Relaxed structures: CaSO4

A uniaxial stress strained CaSO4 along [111]. Positive strain is tensile. Indices refer to the conventional cell of the ordered crystal (F-43m). The atoms and the rest of the lattice relaxed, so that the only stress is the imposed one.

CaSO4 (F-43m), relaxed in RPBE (our DFT code):
{"group": "F-43m", "cell": {"a": 8.608}, "sites": [["Ca", "4c", 0.25, 0.25, 0.25], ["O", "16e", 0.1002, 0.1002, 0.1002], ["S", "4a", 0, 0, 0]]}

CaSO4 (F-43m), relaxed in r2SCAN (our DFT code):
{"group": "F-43m", "cell": {"a": 8.482}, "sites": [["Ca", "4c", 0.25, 0.25, 0.25], ["O", "16e", 0.1003, 0.1003, 0.1003], ["S", "4a", 0, 0, 0]]}

CaSO4 (F-43m), relaxed in PBEsol+D3(BJ) (SIESTA):
{"group": "F-43m", "cell": {"a": 8.448}, "sites": [["Ca", "4c", 0.25, 0.25, 0.25], ["O", "16e", 0.1021, 0.1021, 0.1021], ["S", "4a", 0, 0, 0]]}

CaSO4 (F-43m), -2% uniaxial strain along [111], relaxed in PBE (VASP):
{"group": "R3m", "cell": {"a": 6.076, "c": 14.471}, "sites": [["Ca", "3a", 0, 0, 0.2535], ["O", "3a", 0, 0, 0.1017], ["O", "9b", 0.0676, 0.5338, 0.6319], ["S", "3a", 0, 0, 0.9993]]}

CaSO4 (F-43m), -2% uniaxial strain along [111], relaxed in RPBE (our DFT code):
{"group": "R3m", "cell": {"a": 6.133, "c": 14.611}, "sites": [["Ca", "3a", 0, 0, 0.7466], ["O", "3a", 0, 0, 0.8985], ["O", "9b", 0.2007, 0.4014, 0.7014], ["S", "3a", 0, 0, 0.0007]]}

CaSO4 (F-43m), -2% uniaxial strain along [111], relaxed in r2SCAN (our DFT code):
{"group": "R3m", "cell": {"a": 6.045, "c": 14.397}, "sites": [["Ca", "3a", 0, 0, 0.2535], ["O", "3a", 0, 0, 0.1015], ["O", "9b", 0.068, 0.534, 0.6319], ["S", "3a", 0, 0, 0.9993]]}

CaSO4 (F-43m), -2% uniaxial strain along [111], relaxed in PBEsol+D3(BJ) (SIESTA):
{"group": "R3m", "cell": {"a": 6.023, "c": 14.34}, "sites": [["Ca", "3a", 0, 0, 0.2538], ["O", "3a", 0, 0, 0.1033], ["O", "9b", 0.0635, 0.5317, 0.6312], ["S", "3a", 0, 0, 0.9993]]}

CaSO4 (F-43m), -1% uniaxial strain along [111], relaxed in PBE (VASP):
{"group": "R3m", "cell": {"a": 6.053, "c": 14.618}, "sites": [["Ca", "3a", 0, 0, 0.2517], ["O", "3a", 0, 0, 0.101], ["O", "9b", 0.0666, 0.5333, 0.6325], ["S", "3a", 0, 0, 0.9996]]}

CaSO4 (F-43m), -1% uniaxial strain along [111], relaxed in RPBE (our DFT code):
{"group": "R3m", "cell": {"a": 6.11, "c": 14.76}, "sites": [["Ca", "3a", 0, 0, 0.7484], ["O", "3a", 0, 0, 0.8991], ["O", "9b", 0.2002, 0.4004, 0.7007], ["S", "3a", 0, 0, 0.0003]]}

CaSO4 (F-43m), -1% uniaxial strain along [111], relaxed in r2SCAN (our DFT code):
{"group": "R3m", "cell": {"a": 6.022, "c": 14.544}, "sites": [["Ca", "3a", 0, 0, 0.2517], ["O", "3a", 0, 0, 0.1009], ["O", "9b", 0.067, 0.5335, 0.6326], ["S", "3a", 0, 0, 0.9996]]}

CaSO4 (F-43m), -1% uniaxial strain along [111], relaxed in PBEsol+D3(BJ) (SIESTA):
{"group": "R3m", "cell": {"a": 5.999, "c": 14.487}, "sites": [["Ca", "3a", 0, 0, 0.2519], ["O", "3a", 0, 0, 0.1027], ["O", "9b", 0.0624, 0.5312, 0.6319], ["S", "3a", 0, 0, 0.9996]]}

CaSO4 (F-43m), +1% uniaxial strain along [111], relaxed in PBE (VASP):
{"group": "R3m", "cell": {"a": 6.003, "c": 14.914}, "sites": [["Ca", "3a", 0, 0, 0.2484], ["O", "3a", 0, 0, 0.0998], ["O", "9b", 0.0644, 0.5322, 0.6338], ["S", "3a", 0, 0, 0.0003]]}

CaSO4 (F-43m), +1% uniaxial strain along [111], relaxed in RPBE (our DFT code):
{"group": "R3m", "cell": {"a": 6.062, "c": 15.058}, "sites": [["Ca", "3a", 0, 0, 0.2484], ["O", "3a", 0, 0, 0.0996], ["O", "9b", 0.065, 0.5325, 0.6339], ["S", "3a", 0, 0, 0.0003]]}

CaSO4 (F-43m), +1% uniaxial strain along [111], relaxed in r2SCAN (our DFT code):
{"group": "R3m", "cell": {"a": 5.972, "c": 14.837}, "sites": [["Ca", "3a", 0, 0, 0.2484], ["O", "3a", 0, 0, 0.0997], ["O", "9b", 0.0648, 0.5324, 0.6339], ["S", "3a", 0, 0, 0.0004]]}

CaSO4 (F-43m), +1% uniaxial strain along [111], relaxed in PBEsol+D3(BJ) (SIESTA):
{"group": "R3m", "cell": {"a": 5.947, "c": 14.779}, "sites": [["Ca", "3a", 0, 0, 0.2482], ["O", "3a", 0, 0, 0.1014], ["O", "9b", 0.0599, 0.53, 0.6333], ["S", "3a", 0, 0, 0.0004]]}

CaSO4 (F-43m), +2% uniaxial strain along [111], relaxed in PBE (VASP):
{"group": "R3m", "cell": {"a": 5.977, "c": 15.061}, "sites": [["Ca", "3a", 0, 0, 0.2468], ["O", "3a", 0, 0, 0.0992], ["O", "9b", 0.0633, 0.5316, 0.6344], ["S", "3a", 0, 0, 0.0007]]}

CaSO4 (F-43m), +2% uniaxial strain along [111], relaxed in RPBE (our DFT code):
{"group": "R3m", "cell": {"a": 6.037, "c": 15.207}, "sites": [["Ca", "3a", 0, 0, 0.2469], ["O", "3a", 0, 0, 0.099], ["O", "9b", 0.0639, 0.5319, 0.6345], ["S", "3a", 0, 0, 0.0007]]}

CaSO4 (F-43m), +2% uniaxial strain along [111], relaxed in r2SCAN (our DFT code):
{"group": "R3m", "cell": {"a": 5.946, "c": 14.984}, "sites": [["Ca", "3a", 0, 0, 0.2468], ["O", "3a", 0, 0, 0.0991], ["O", "9b", 0.0636, 0.5318, 0.6345], ["S", "3a", 0, 0, 0.0007]]}

CaSO4 (F-43m), +2% uniaxial strain along [111], relaxed in PBEsol+D3(BJ) (SIESTA):
{"group": "R3m", "cell": {"a": 5.918, "c": 14.926}, "sites": [["Ca", "3a", 0, 0, 0.7536], ["O", "3a", 0, 0, 0.8992], ["O", "9b", 0.196, 0.3919, 0.6993], ["S", "3a", 0, 0, 0.9993]]}

CaSO4 (F-43m), +2% uniaxial strain along [111], other dimensions held, relaxed in PBE (VASP):
{"group": "R3m", "cell": {"a": 6.028, "c": 15.061}, "sites": [["Ca", "3a", 0, 0, 0.2479], ["O", "3a", 0, 0, 0.0992], ["O", "9b", 0.0651, 0.5325, 0.6342], ["S", "3a", 0, 0, 0.0005]]}

CaSO4 (F-43m), +2% uniaxial strain along [111], other dimensions held, relaxed in RPBE (our DFT code):
{"group": "R3m", "cell": {"a": 6.087, "c": 15.207}, "sites": [["Ca", "3a", 0, 0, 0.7521], ["O", "3a", 0, 0, 0.901], ["O", "9b", 0.1995, 0.3989, 0.6991], ["S", "3a", 0, 0, 0.9995]]}

CaSO4 (F-43m), +2% uniaxial strain along [111], other dimensions held, relaxed in r2SCAN (our DFT code):
{"group": "R3m", "cell": {"a": 5.997, "c": 14.984}, "sites": [["Ca", "3a", 0, 0, 0.2479], ["O", "3a", 0, 0, 0.099], ["O", "9b", 0.0655, 0.5327, 0.6342], ["S", "3a", 0, 0, 0.0005]]}

CaSO4 (F-43m), +2% uniaxial strain along [111], other dimensions held, relaxed in PBEsol+D3(BJ) (SIESTA):
{"group": "R3m", "cell": {"a": 5.974, "c": 14.926}, "sites": [["Ca", "3a", 0, 0, 0.2477], ["O", "3a", 0, 0, 0.1008], ["O", "9b", 0.0606, 0.5303, 0.6337], ["S", "3a", 0, 0, 0.0005]]}
